Relaxed structures: AgInO2

In AgInO2, one In atom in 7 was replaced by Li or Au. All runs used one cell of 28 atoms, in which the atoms and the lattice relaxed.

Li substituting for In in AgInO2 (R-3m), 1 in 7, relaxed in r2SCAN (VASP):
{"group": "R-3", "cell": {"a": 8.609, "c": 18.782}, "sites": [["Ag", "3b", 0, 0, 0.5], ["Ag", "18f", 0.05, 0.8095, 0.1657], ["In", "18f", 0.0526, 0.808, 0.6667], ["Li", "3a", 0, 0, 0], ["O", "6c", 0, 0, 0.3904], ["O", "18f", 0.0481, 0.8078, 0.0587], ["O", "18f", 0.0504, 0.8125, 0.2746]]}

Li substituting for In in AgInO2 (R-3m), 1 in 7, relaxed in PBEsol (VASP):
{"group": "R-3", "cell": {"a": 8.59, "c": 18.668}, "sites": [["Ag", "3a", 0, 0, 0], ["Ag", "18f", 0.0509, 0.2426, 0.6656], ["In", "18f", 0.0526, 0.2445, 0.1669], ["Li", "3b", 0, 0, 0.5], ["O", "6c", 0, 0, 0.1093], ["O", "18f", 0.048, 0.2391, 0.5588], ["O", "18f", 0.0506, 0.2383, 0.7742]]}

Au substituting for In in AgInO2 (R-3m), 1 in 7, spin-polarized, relaxed in r2SCAN (VASP):
{"group": "R-3", "cell": {"a": 8.711, "c": 18.966}, "sites": [["Ag", "3a", 0, 0, 0], ["Ag", "18f", 0.0476, 0.2374, 0.6667], ["Au", "3b", 0, 0, 0.5], ["In", "18f", 0.0473, 0.2379, 0.1666], ["O", "6c", 0, 0, 0.1097], ["O", "18f", 0.0474, 0.2378, 0.7764], ["O", "18f", 0.0486, 0.2425, 0.5573]]}

Au substituting for In in AgInO2 (R-3m), 1 in 7, spin-polarized, relaxed in PBEsol (VASP):
{"group": "R-3", "cell": {"a": 8.693, "c": 18.834}, "sites": [["Ag", "3b", 0, 0, 0.5], ["Ag", "18f", 0.0477, 0.81, 0.1667], ["Au", "3a", 0, 0, 0], ["In", "18f", 0.0475, 0.8095, 0.6667], ["O", "6c", 0, 0, 0.3907], ["O", "18f", 0.0476, 0.8097, 0.276], ["O", "18f", 0.0482, 0.8077, 0.0576]]}
